Computed properties of HgCu2SbS4 (I-42m)

This crystal was derived from AgCu2SbS4 (I-42m) by replacing Ag by Hg.

Method
r2SCAN: meta-GGA DFT (VASP), gave the structure
PBEsol: plane-wave DFT (VASP), relaxed for itself
PET-MAD-S 1.6: machine-learned potential, relaxed for itself
N12: plane-wave DFT (VASP), relaxed for itself

Computing times, on virtual CPUs of a shared Intel Xeon server
Method | k-points | One run
r2SCAN (VASP) | 9×9×9 | not given
r2SCAN (GPAW) | 9×9×9 | 4.9 min on 8 CPUs
PBEsol (VASP) | 9×9×9 | not given
N12 (VASP) | 9×9×9 | not given
HSE06 (VASP) | 8×8×8 | not given
PET-MAD-S 1.6 | n/a | under 1 s on 1 CPU
One run is the wall time to compute the 8-atom cell from scratch, at fixed geometry with those k-points, plus any analysis of its bands, orbitals and charges, which differs between methods. HSE06 (VASP) takes its exact exchange from every second k-point along each axis.

The formation energy's elemental references include the S8 molecule. N12 is a nonseparable gradient functional of the Minnesota family, fitted to molecules and solids. The density of states is a broadened average over interpolated bands, and can be 20% or more from the value at the Fermi level itself.

Structure
The crystal is tetragonal (I-42m). Its primitive cell in POSCAR format:
HgCu2SbS4
1.0
-2.8035 2.8035 5.5987
2.8035 -2.8035 5.5987
2.8035 2.8035 -5.5987
S Cu Hg Sb
4 2 1 1
Direct
0.1054 0.6025 0
0.3975 0.3975 0.5029
0.6025 0.1054 0
0.8946 0.8946 0.4971
0.25 0.75 0.5
0.75 0.25 0.5
0 0 0
0.5 0.5 0

Stability
At 0 K, PET-MAD-S 1.6 finds almost no stiffness against one strain.

Properties
Property | Method and value
Formation energy (eV/atom) | r2SCAN gives −0.222, PBEsol gives −0.185, PET-MAD-S 1.6 gives −0.240, N12 gives −0.112
Volume per atom (Å³) | r2SCAN gives 22.00, PBEsol gives 21.47, PET-MAD-S 1.6 gives 21.90, N12 gives 21.57
Density of states at E_F (states/eV per atom) | r2SCAN gives 0.40, PBEsol gives 0.41, N12 gives 0.42

It has no band gap in r2SCAN, and the states at the Fermi level are mainly S p and Cu d. It has none in HSE06 either.